Relaxed structures: HfNbTa2Ge2

Hydrostatic pressure was applied to HfNbTa2Ge2. The atoms and the lattice relaxed at each pressure.

HfNbTa2Ge2 (Cmcm), relaxed in BEEF-vdW (VASP):
{"group": "Cmcm", "cell": {"a": 5.449, "b": 14.571, "c": 5.451}, "sites": [["Ge", "4c", 0, 0.1114, 0.25], ["Ge", "4c", 0, 0.3865, 0.25], ["Hf", "4c", 0, 0.4258, 0.75], ["Nb", "4c", 0, 0.076, 0.75], ["Ta", "8d", 0.25, 0.25, 0]]}

HfNbTa2Ge2 (Cmcm), at 2.5 GPa, relaxed in r2SCAN (our DFT code):
{"group": "Cmcm", "cell": {"a": 5.388, "b": 14.458, "c": 5.391}, "sites": [["Ge", "4c", 0, 0.1116, 0.25], ["Ge", "4c", 0, 0.3865, 0.25], ["Hf", "4c", 0, 0.4262, 0.75], ["Nb", "4c", 0, 0.0754, 0.75], ["Ta", "8d", 0.25, 0.25, 0]]}

HfNbTa2Ge2 (Cmcm), at 2.5 GPa, relaxed in PBEsol (our DFT code):
{"group": "Cmcm", "cell": {"a": 5.352, "b": 14.385, "c": 5.354}, "sites": [["Ge", "4c", 0, 0.1114, 0.25], ["Ge", "4c", 0, 0.3863, 0.25], ["Hf", "4c", 0, 0.4266, 0.75], ["Nb", "4c", 0, 0.0751, 0.75], ["Ta", "8d", 0.25, 0.25, 0]]}

HfNbTa2Ge2 (Cmcm), at 2.5 GPa, relaxed in BEEF-vdW (VASP):
{"group": "Cmcm", "cell": {"a": 5.42, "b": 14.512, "c": 5.423}, "sites": [["Ge", "4c", 0, 0.1113, 0.25], ["Ge", "4c", 0, 0.3866, 0.25], ["Hf", "4c", 0, 0.4261, 0.75], ["Nb", "4c", 0, 0.0756, 0.75], ["Ta", "8d", 0.25, 0.25, 0]]}

HfNbTa2Ge2 (Cmcm), at 2.5 GPa, relaxed in HSE06 (our DFT code):
{"group": "Cmcm", "cell": {"a": 5.384, "b": 14.442, "c": 5.387}, "sites": [["Ge", "4c", 0, 0.1117, 0.25], ["Ge", "4c", 0, 0.386, 0.25], ["Hf", "4c", 0, 0.4266, 0.75], ["Nb", "4c", 0, 0.0751, 0.75], ["Ta", "8d", 0.25, 0.25, 0]]}

HfNbTa2Ge2 (Cmcm), at 5 GPa, relaxed in r2SCAN (our DFT code):
{"group": "Cmcm", "cell": {"a": 5.362, "b": 14.406, "c": 5.365}, "sites": [["Ge", "4c", 0, 0.1115, 0.25], ["Ge", "4c", 0, 0.3865, 0.25], ["Hf", "4c", 0, 0.4265, 0.75], ["Nb", "4c", 0, 0.075, 0.75], ["Ta", "8d", 0.25, 0.25, 0]]}

HfNbTa2Ge2 (Cmcm), at 5 GPa, relaxed in PBEsol (our DFT code):
{"group": "Cmcm", "cell": {"a": 5.327, "b": 14.333, "c": 5.329}, "sites": [["Ge", "4c", 0, 0.1114, 0.25], ["Ge", "4c", 0, 0.3864, 0.25], ["Hf", "4c", 0, 0.4269, 0.75], ["Nb", "4c", 0, 0.0748, 0.75], ["Ta", "8d", 0.25, 0.25, 0]]}

HfNbTa2Ge2 (Cmcm), at 5 GPa, relaxed in BEEF-vdW (VASP):
{"group": "Cmcm", "cell": {"a": 5.393, "b": 14.456, "c": 5.395}, "sites": [["Ge", "4c", 0, 0.1112, 0.25], ["Ge", "4c", 0, 0.3867, 0.25], ["Hf", "4c", 0, 0.4264, 0.75], ["Nb", "4c", 0, 0.0753, 0.75], ["Ta", "8d", 0.25, 0.25, 0]]}

HfNbTa2Ge2 (Cmcm), at 5 GPa, relaxed in HSE06 (our DFT code):
{"group": "Cmcm", "cell": {"a": 5.359, "b": 14.391, "c": 5.362}, "sites": [["Ge", "4c", 0, 0.1116, 0.25], ["Ge", "4c", 0, 0.3861, 0.25], ["Hf", "4c", 0, 0.4268, 0.75], ["Nb", "4c", 0, 0.0748, 0.75], ["Ta", "8d", 0.25, 0.25, 0]]}

HfNbTa2Ge2 (Cmcm), at 10 GPa, relaxed in r2SCAN (our DFT code):
{"group": "Cmcm", "cell": {"a": 5.316, "b": 14.309, "c": 5.318}, "sites": [["Ge", "4c", 0, 0.1114, 0.25], ["Ge", "4c", 0, 0.3867, 0.25], ["Hf", "4c", 0, 0.4269, 0.75], ["Nb", "4c", 0, 0.0745, 0.75], ["Ta", "8d", 0.25, 0.25, 0]]}

HfNbTa2Ge2 (Cmcm), at 10 GPa, relaxed in PBEsol (our DFT code):
{"group": "Cmcm", "cell": {"a": 5.282, "b": 14.237, "c": 5.283}, "sites": [["Ge", "4c", 0, 0.1113, 0.25], ["Ge", "4c", 0, 0.3866, 0.25], ["Hf", "4c", 0, 0.4273, 0.75], ["Nb", "4c", 0, 0.0743, 0.75], ["Ta", "8d", 0.25, 0.25, 0]]}

HfNbTa2Ge2 (Cmcm), at 10 GPa, relaxed in BEEF-vdW (VASP):
{"group": "Cmcm", "cell": {"a": 5.344, "b": 14.353, "c": 5.346}, "sites": [["Ge", "4c", 0, 0.1111, 0.25], ["Ge", "4c", 0, 0.3868, 0.25], ["Hf", "4c", 0, 0.4268, 0.75], ["Nb", "4c", 0, 0.0747, 0.75], ["Ta", "8d", 0.25, 0.25, 0]]}

HfNbTa2Ge2 (Cmcm), at 10 GPa, relaxed in HSE06 (our DFT code):
{"group": "Cmcm", "cell": {"a": 5.313, "b": 14.295, "c": 5.317}, "sites": [["Ge", "4c", 0, 0.1115, 0.25], ["Ge", "4c", 0, 0.3863, 0.25], ["Hf", "4c", 0, 0.4272, 0.75], ["Nb", "4c", 0, 0.0743, 0.75], ["Ta", "8d", 0.25, 0.25, 0]]}
